Cu4SnSiSe2Te4 (Cm)

Cu4SnSiSe2Te4 was built from Cu2SiSeTe2 (Cmc21) by replacing 50% of the Si by Sn in an ordered pattern.

VASP relaxed the cell in r2SCAN, with PBE PAW potentials (Si, Cu, Se, Sn_d, Te), a 500 eV cutoff, Gaussian smearing of 0.1 eV. A copy was also relaxed with PBEsol (VASP), the machine-learned potential PET-OMAD-S and PBEsol+D3 (GPAW).

Computing times, on virtual CPUs of a shared Intel Xeon server
Method | k-points | One run
r2SCAN (VASP) | 5×5×5 | not given
PBEsol (VASP) | 5×5×5 | not given
PBEsol+D3 (GPAW) | 5×5×5 | 2.1 min on 6 CPUs
SCAN (GPAW) | 5×5×5 | 5.2 min on 8 CPUs
PET-OMAD-S | n/a | under 1 s on 1 CPU
One run is the wall time to compute the 12-atom cell from scratch, at fixed geometry with those k-points, plus any analysis of its bands, orbitals and charges, which differs between methods.

Optical values are for the mean permittivity over polarisations, from direct transitions, broadened by 0.1 eV or more, and lack excitons, local fields and phonons. They have a k-mesh of their own (8×8×8), which can leave them a few per cent off. In tests on known crystals, the index and extinction at 193 nm were typically 0.1 off, and at times 0.6.

Property | r2SCAN | PBEsol | PET-OMAD-S | PBEsol+D3
Formation energy (eV/atom) | −0.185 | −0.111 | −0.107 | −0.094
Volume per atom (Å³) | 25.50 | 24.93 | 24.98 | 24.18
Reflectance at 589 nm (%) | 32.1 | 35.8 | n/a | n/a
Refractive index at 589 nm | 3.05 | 3.41 | n/a | n/a
Extinction coefficient at 193 nm | 2.01 | 2.31 | n/a | n/a
Bulk modulus (GPa) | n/a | n/a | 58 | n/a

It has no band gap in r2SCAN, and the states at the Fermi level are mainly Cu d and Te p. rMGGAC in the program VASP has no result, as it failed a test of convergence.

At 0 K, PET-OMAD-S finds no imaginary vibration in a supercell of 24 atoms.

The crystal is monoclinic (Cm). Its primitive cell in fractional coordinates:
a, b, c = 7.209, 7.209, 6.855 Å; α, β, γ = 90.42°, 89.58°, 59.24°
Sn 0.3441 0.6559 0.4966
Si 0.6639 0.3361 0.0005
Cu 0.3354 0.9874 0.9992
Cu 0.6671 0.0198 0.5013
Cu 0.0126 0.6646 0.9992
Cu 0.9802 0.3329 0.5013
Se 0.3424 0.6576 0.097
Se 0.6864 0.3136 0.6504
Te 0.3335 0.0215 0.6283
Te 0.6644 0.0085 0.1276
Te 0.9785 0.6665 0.6283
Te 0.9915 0.3356 0.1276